Magnetic moments of Sr2Ni7F18 (P-1)

The starting structure is that of Ba2Ni7F18 (P-1), with Ba replaced by Sr.

Method
VASP relaxed the atoms and the lattice in PBE+U, with PBE PAW potentials (F, Ni_pv, Sr_sv), a 520 eV cutoff, Gaussian smearing of 0.05 eV, U = 6.2 eV on Ni d and 4×4×3 k-points along the computed cell's own vectors. r2SCAN was run once at that geometry, with no U, from the same starting spins. The spins are collinear and spin–orbit coupling is left out, so no moment has an orbital part. An atom's moment is the part within a sphere round it, so the atoms' moments needn't add up to the cell's. In a test, such moments on V to Ni lay typically 0.2 to 0.4 μB from measured ordered moments. In a test, a search of spin orders like the one below ended with antiparallel spins for three in four known antiferromagnets, and with parallel ones for seven in eight ferromagnets.

Computing times, on virtual CPUs of a shared Intel Xeon server
Method | k-points | Work | Runs | Total CPU time
PBE+U (VASP) | 4×4×3 | 1 cell of 27 atoms, relaxed | 6 | 11 h
r2SCAN (VASP) | 4×4×3 | 1 cell of 27 atoms, fixed geometry | 1 | 2.9 h
A total includes any relaxation, mostly from another method's geometry, and further runs for band edges, spin states, other properties or references, whose cells and meshes can differ.

The PBE+U formation energy is against the pure elements, each relaxed by the same method but with no U on Ni. It includes the fitted corrections of Wang et al. (2021) that the Materials Project uses: −0.462 eV for each F and −2.541 eV for each Ni. In a test on known compounds, such values lay typically 0.05 eV per atom from measured enthalpies, and over 0.18 in one case of ten. It doesn't show whether the crystal is stable against other compounds.

Results
Property | Method and value
Net spin moment of the 27-atom cell | PBE+U gives 2.00 μB, r2SCAN gives 2.00 μB
Formation energy | PBE+U gives −2.740 eV/atom
Volume | PBE+U gives 12.25 Å³ per atom

In PBE+U the state given has antiparallel spins that don't cancel, and a gap at the computed k-points. Its spins started with sizes of 3 μB on Ni. The crystal was first relaxed from a start with parallel spins, and two other patterns of signs were then tried at that geometry. The lower lay 6 meV per atom of Ni below the first state, so it was relaxed in its turn and is the one given. The first had parallel spins, with a net moment of 14.00 μB for this cell. So small a difference leaves the true order open. The relaxation kept the symmetry of the atoms and their starting spins. Any distortions of under 0.02 Å were then averaged out.

Structure
The crystal is triclinic, P-1 (No. 2), with a = 6.851 Å, b = 7.246 Å, c = 7.451 Å, α = 94.3°, β = 94.3°, γ = 115.4°. These and the sites are of the conventional cell, and the computed one has 27 atoms.

Element | Site | Position | Spin moment in PBE+U (μB) | Spin moment in r2SCAN (μB)
F | 2i | 0.6857, 0.4866, 0.0240 | 0.07 | 0.10
F | 2i | 0.4888, 0.0686, 0.8112 | 0.00 | 0.00
F | 2i | 0.1192, 0.6147, 0.2956 | 0.00 | 0.00
F | 2i | 0.3012, 0.1751, 0.1214 | 0.02 | 0.03
F | 2i | 0.0889, 0.1239, 0.7619 | −0.02 | −0.03
F | 2i | 0.4952, 0.5497, 0.3251 | 0.05 | 0.07
F | 2i | 0.8875, 0.2368, 0.0755 | 0.00 | 0.00
F | 2i | 0.2963, 0.0196, 0.4464 | −0.05 | −0.07
F | 2i | 0.0641, 0.2794, 0.4279 | 0.00 | 0.00
Ni | 2i | 0.6080, 0.7188, 0.1199 | 1.84 | 1.75
Ni | 2i | 0.1850, 0.3845, 0.2016 | 1.83 | 1.74
Ni | 2i | 0.1993, 0.8781, 0.1835 | −1.84 | −1.75
Ni | 1b | 0, 0, 1/2 | −1.84 | −1.75
Sr | 2i | 0.6865, 0.2934, 0.3654 | 0.00 | 0.00